Relaxed structures: ReSTe

In ReSTe, every Re atom was replaced by Ta, W or Pt. Each began in the structure of ReSTe, and the atoms and the lattice relaxed within its symmetry.

TaSTe (P-6m2), relaxed in PBE+D3(BJ) (GPAW):
{"group": "P-6m2", "cell": {"a": 3.375, "c": 13.043}, "sites": [["S", "2g", 0, 0, 0.1183], ["Ta", "1b", 0, 0, 0.5], ["Ta", "1c", "1/3", "2/3", 0], ["Te", "2h", "1/3", "2/3", 0.3466]]}

PtSTe (P-6m2), unstable to distortion according to a learned potential, relaxed in PBE+D3(BJ) (GPAW):
{"group": "P-6m2", "cell": {"a": 3.589, "c": 11.013}, "sites": [["Pt", "1b", 0, 0, 0.5], ["Pt", "1c", "1/3", "2/3", 0], ["S", "2g", 0, 0, 0.1247], ["Te", "2h", "1/3", "2/3", 0.3425]]}
